Relaxed structures: NaLiCuPS4

Biaxial strain was applied to NaLiCuPS4 in the (001) plane. Positive strain is tensile. Indices refer to the conventional cell of the ordered crystal (I-4). The atoms and the rest of the lattice relaxed, so that the only stress is the imposed one.

NaLiCuPS4 (I-4), relaxed in r2SCAN:
{"group": "I-4", "cell": {"a": 6.0, "c": 8.704}, "sites": [["Cu", "2b", 0, 0, 0.5], ["Li", "2a", 0, 0, 0], ["Na", "2d", 0, 0.5, 0.75], ["P", "2c", 0, 0.5, 0.25], ["S", "8g", 0.1883, 0.7101, 0.3845]]}

NaLiCuPS4 (I-4), relaxed in r2SCAN+D3(BJ):
{"group": "I-4", "cell": {"a": 5.986, "c": 8.503}, "sites": [["Cu", "2b", 0, 0, 0.5], ["Li", "2a", 0, 0, 0], ["Na", "2d", 0, 0.5, 0.75], ["P", "2c", 0, 0.5, 0.25], ["S", "8g", 0.1902, 0.7096, 0.3862]]}

NaLiCuPS4 (I-4), -1.6% biaxial strain in the (001) plane, relaxed in r2SCAN:
{"group": "I-4", "cell": {"a": 5.905, "c": 8.958}, "sites": [["Cu", "2b", 0, 0, 0.5], ["Li", "2a", 0, 0, 0], ["Na", "2d", 0, 0.5, 0.75], ["P", "2c", 0, 0.5, 0.25], ["S", "8g", 0.1908, 0.7114, 0.3822]]}

NaLiCuPS4 (I-4), -1.6% biaxial strain in the (001) plane, relaxed in PBEsol:
{"group": "I-4", "cell": {"a": 5.892, "c": 8.813}, "sites": [["Cu", "2b", 0, 0, 0.5], ["Li", "2a", 0, 0, 0], ["Na", "2d", 0, 0.5, 0.75], ["P", "2c", 0, 0.5, 0.25], ["S", "8g", 0.1907, 0.7131, 0.3847]]}

NaLiCuPS4 (I-4), -1.6% biaxial strain in the (001) plane, relaxed in r2SCAN+D3(BJ):
{"group": "I-4", "cell": {"a": 5.89, "c": 8.768}, "sites": [["Cu", "2b", 0, 0, 0.5], ["Li", "2a", 0, 0, 0], ["Na", "2d", 0, 0.5, 0.75], ["P", "2c", 0, 0.5, 0.25], ["S", "8g", 0.1927, 0.711, 0.3836]]}

NaLiCuPS4 (I-4), -0.8% biaxial strain in the (001) plane, relaxed in r2SCAN:
{"group": "I-4", "cell": {"a": 5.953, "c": 8.83}, "sites": [["Cu", "2b", 0, 0, 0.5], ["Li", "2a", 0, 0, 0], ["Na", "2d", 0, 0.5, 0.75], ["P", "2c", 0, 0.5, 0.25], ["S", "8g", 0.1895, 0.7108, 0.3833]]}

NaLiCuPS4 (I-4), -0.8% biaxial strain in the (001) plane, relaxed in PBEsol:
{"group": "I-4", "cell": {"a": 5.94, "c": 8.682}, "sites": [["Cu", "2b", 0, 0, 0.5], ["Li", "2a", 0, 0, 0], ["Na", "2d", 0, 0.5, 0.75], ["P", "2c", 0, 0.5, 0.25], ["S", "8g", 0.1895, 0.7125, 0.3858]]}

NaLiCuPS4 (I-4), -0.8% biaxial strain in the (001) plane, relaxed in r2SCAN+D3(BJ):
{"group": "I-4", "cell": {"a": 5.938, "c": 8.635}, "sites": [["Cu", "2b", 0, 0, 0.5], ["Li", "2a", 0, 0, 0], ["Na", "2d", 0, 0.5, 0.75], ["P", "2c", 0, 0.5, 0.25], ["S", "8g", 0.1915, 0.7103, 0.3849]]}

NaLiCuPS4 (I-4), +0.8% biaxial strain in the (001) plane, relaxed in r2SCAN:
{"group": "I-4", "cell": {"a": 6.049, "c": 8.575}, "sites": [["Cu", "2b", 0, 0, 0.5], ["Li", "2a", 0, 0, 0], ["Na", "2d", 0, 0.5, 0.75], ["P", "2c", 0, 0.5, 0.25], ["S", "8g", 0.187, 0.7093, 0.3859]]}

NaLiCuPS4 (I-4), +0.8% biaxial strain in the (001) plane, relaxed in PBEsol:
{"group": "I-4", "cell": {"a": 6.036, "c": 8.424}, "sites": [["Cu", "2b", 0, 0, 0.5], ["Li", "2a", 0, 0, 0], ["Na", "2d", 0, 0.5, 0.75], ["P", "2c", 0, 0.5, 0.25], ["S", "8g", 0.1868, 0.7113, 0.3885]]}

NaLiCuPS4 (I-4), +0.8% biaxial strain in the (001) plane, relaxed in r2SCAN+D3(BJ):
{"group": "I-4", "cell": {"a": 6.034, "c": 8.374}, "sites": [["Cu", "2b", 0, 0, 0.5], ["Li", "2a", 0, 0, 0], ["Na", "2d", 0, 0.5, 0.75], ["P", "2c", 0, 0.5, 0.25], ["S", "8g", 0.1889, 0.7088, 0.3877]]}

NaLiCuPS4 (I-4), +1.6% biaxial strain in the (001) plane, relaxed in r2SCAN:
{"group": "I-4", "cell": {"a": 6.097, "c": 8.449}, "sites": [["Cu", "2b", 0, 0, 0.5], ["Li", "2a", 0, 0, 0], ["Na", "2d", 0, 0.5, 0.75], ["P", "2c", 0, 0.5, 0.25], ["S", "8g", 0.1856, 0.7086, 0.3873]]}

NaLiCuPS4 (I-4), +1.6% biaxial strain in the (001) plane, relaxed in PBEsol:
{"group": "I-4", "cell": {"a": 6.084, "c": 8.297}, "sites": [["Cu", "2b", 0, 0, 0.5], ["Li", "2a", 0, 0, 0], ["Na", "2d", 0, 0.5, 0.75], ["P", "2c", 0, 0.5, 0.25], ["S", "8g", 0.1854, 0.7106, 0.39]]}

NaLiCuPS4 (I-4), +1.6% biaxial strain in the (001) plane, relaxed in r2SCAN+D3(BJ):
{"group": "I-4", "cell": {"a": 6.082, "c": 8.247}, "sites": [["Cu", "2b", 0, 0, 0.5], ["Li", "2a", 0, 0, 0], ["Na", "2d", 0, 0.5, 0.75], ["P", "2c", 0, 0.5, 0.25], ["S", "8g", 0.1875, 0.708, 0.3893]]}

NaLiCuPS4 (I-4), +1.6% biaxial strain in the (001) plane, other dimensions held, relaxed in r2SCAN:
{"group": "I-4", "cell": {"a": 6.097, "c": 8.702}, "sites": [["Cu", "2b", 0, 0, 0.5], ["Li", "2a", 0, 0, 0], ["Na", "2d", 0, 0.5, 0.75], ["P", "2c", 0, 0.5, 0.25], ["S", "8g", 0.1841, 0.7095, 0.3849]]}

NaLiCuPS4 (I-4), +1.6% biaxial strain in the (001) plane, other dimensions held, relaxed in PBEsol:
{"group": "I-4", "cell": {"a": 6.084, "c": 8.552}, "sites": [["Cu", "2b", 0, 0, 0.5], ["Li", "2a", 0, 0, 0], ["Na", "2d", 0, 0.5, 0.75], ["P", "2c", 0, 0.5, 0.25], ["S", "8g", 0.1837, 0.7116, 0.3875]]}

NaLiCuPS4 (I-4), +1.6% biaxial strain in the (001) plane, other dimensions held, relaxed in r2SCAN+D3(BJ):
{"group": "I-4", "cell": {"a": 6.082, "c": 8.504}, "sites": [["Cu", "2b", 0, 0, 0.5], ["Li", "2a", 0, 0, 0], ["Na", "2d", 0, 0.5, 0.75], ["P", "2c", 0, 0.5, 0.25], ["S", "8g", 0.1861, 0.7089, 0.3867]]}
